Computed properties of Pb2NbSnO6 (Pmm2)

Pb2NbSnO6 was built from Pb2TiSnO6 (Pmm2; itself made from PbTiO3 by substitution) by replacing Ti by Nb.

Structure relaxed by PBEsol in the program VASP.

Computing times, on virtual CPUs of a shared server
Method | k-points | One run
PBEsol (VASP) | 8×4×7 | 3 min on 2 CPUs
One run is the wall time to compute the 10-atom cell from scratch, at fixed geometry with those k-points, plus any analysis of its bands, orbitals and charges, which differs between methods.

A machine-learned potential finds that this structure, once disturbed, distorts and gains at least 42 meV per atom. The density of states is a broadened average over interpolated bands, and can be 20% or more from the value at the Fermi level itself.

The crystal is orthorhombic (Pmm2). Its primitive cell in JSON:
{"lattice_angstrom": [[4.092, 0.0, 0.0], [0.0, 0.0, -8.1783], [0.0, 4.1318, 0.0]], "species": ["O", "O", "O", "O", "O", "O", "Nb", "Sn", "Pb", "Pb"], "fractional": [[0.0, 0.0, 0.4881], [0.5, 0.7395, 0.4834], [0.5, 0.0, 0.0349], [0.0, 0.5, 0.5338], [0.5, 0.2605, 0.4834], [0.5, 0.5, 0.0276], [0.5, 0.5, 0.5592], [0.5, 0.0, 0.5469], [0.0, 0.7542, 0.1115], [0.0, 0.2458, 0.1115]]}

Method | Formation energy (eV/atom) | Volume per atom (Å³) | Density of states at E_F (states/eV per atom)
PBEsol | −1.781 | 13.83 | 0.26

It has no band gap in PBEsol. The machine-learned potential MACE-MPA-0 has no result, as it relaxes the crystal to another structure.